Relaxed structures: Cs5HF4

In Cs5HF4, a fraction x of the F atoms was replaced by Br. Every composition used one cell of 10 atoms with 4 of these sites, and the atoms and the lattice relaxed.

Cs5HF4 (C2/m), relaxed in r2SCAN-L (VASP):
{"group": "C2/m", "cell": {"a": 14.186, "b": 4.269, "c": 10.479, "beta": 119.57}, "sites": [["Cs", "2a", 0, 0, 0], ["Cs", "4i", 0.1045, 0.5, 0.3955], ["Cs", "4i", 0.2016, 0, 0.8057], ["F", "4i", 0.0974, 0.5, 0.899], ["F", "4i", 0.2021, 0, 0.2971], ["H", "2c", 0, 0, 0.5]]}

Cs5HBrF3 (Cm), relaxed in PBEsol (our DFT code):
{"group": "Cm", "cell": {"a": 14.4, "b": 4.372, "c": 11.257, "beta": 118.09}, "sites": [["Br", "2a", 0.2996, 0.5, 0.7031], ["Cs", "2a", 0.0092, 0, 0.0256], ["Cs", "2a", 0.0945, 0.5, 0.3701], ["Cs", "2a", 0.1835, 0, 0.8354], ["Cs", "2a", 0.3017, 0.5, 0.194], ["Cs", "2a", 0.3943, 0, 0.5476], ["F", "2a", 0.1131, 0.5, 0.9438], ["F", "2a", 0.2042, 0, 0.293], ["F", "2a", 0.3984, 0, 0.1072], ["H", "2a", 0.0015, 0, 0.4801]]}

Cs5HBr2F2 (C2/m), unstable to distortion according to a learned potential, relaxed in PBEsol (our DFT code):
{"group": "C2/m", "cell": {"a": 15.292, "b": 4.533, "c": 11.394, "beta": 119.0}, "sites": [["Br", "4i", 0.2123, 0, 0.3048], ["Cs", "2a", 0, 0, 0], ["Cs", "4i", 0.0716, 0.5, 0.3842], ["Cs", "4i", 0.1879, 0, 0.8305], ["F", "4i", 0.1026, 0.5, 0.91], ["H", "2c", 0, 0, 0.5]]}

Cs5HBr2F2 (C2/m), unstable to distortion according to a learned potential, relaxed in r2SCAN-L (VASP):
{"group": "C2/m", "cell": {"a": 15.354, "b": 4.581, "c": 11.463, "beta": 118.9}, "sites": [["Br", "4i", 0.2135, 0, 0.3055], ["Cs", "2a", 0, 0, 0], ["Cs", "4i", 0.0699, 0.5, 0.382], ["Cs", "4i", 0.1878, 0, 0.8318], ["F", "4i", 0.1025, 0.5, 0.9128], ["H", "2c", 0, 0, 0.5]]}

Cs5HBr3F (Cm), relaxed in PBEsol (our DFT code):
{"group": "Cm", "cell": {"a": 16.074, "b": 4.693, "c": 11.846, "beta": 118.51}, "sites": [["Br", "2a", 0.0942, 0.5, 0.9102], ["Br", "2a", 0.201, 0, 0.2948], ["Br", "2a", 0.2987, 0.5, 0.6918], ["Cs", "2a", 0.083, 0.5, 0.3953], ["Cs", "2a", 0.2237, 0, 0.8412], ["Cs", "2a", 0.3202, 0.5, 0.1969], ["Cs", "2a", 0.4146, 0, 0.5852], ["Cs", "2a", 0.4822, 0.5, 0.0186], ["F", "2a", 0.393, 0, 0.0961], ["H", "2a", 0.4893, 0.5, 0.4699]]}

Cs5HBr4 (C2/m), relaxed in PBEsol (our DFT code):
{"group": "C2/m", "cell": {"a": 16.544, "b": 4.968, "c": 12.221, "beta": 119.59}, "sites": [["Br", "4i", 0.1053, 0.5, 0.9018], ["Br", "4i", 0.1954, 0, 0.3084], ["Cs", "2a", 0, 0, 0], ["Cs", "4i", 0.0884, 0.5, 0.4092], ["Cs", "4i", 0.1949, 0, 0.7836], ["H", "2c", 0, 0, 0.5]]}

Cs5HBr4 (C2/m), relaxed in r2SCAN-L (VASP):
{"group": "C2/m", "cell": {"a": 16.687, "b": 5.016, "c": 12.32, "beta": 119.54}, "sites": [["Br", "4i", 0.106, 0.5, 0.9024], ["Br", "4i", 0.1948, 0, 0.309], ["Cs", "2a", 0, 0, 0], ["Cs", "4i", 0.0875, 0.5, 0.4097], ["Cs", "4i", 0.1951, 0, 0.7828], ["H", "2c", 0, 0, 0.5]]}
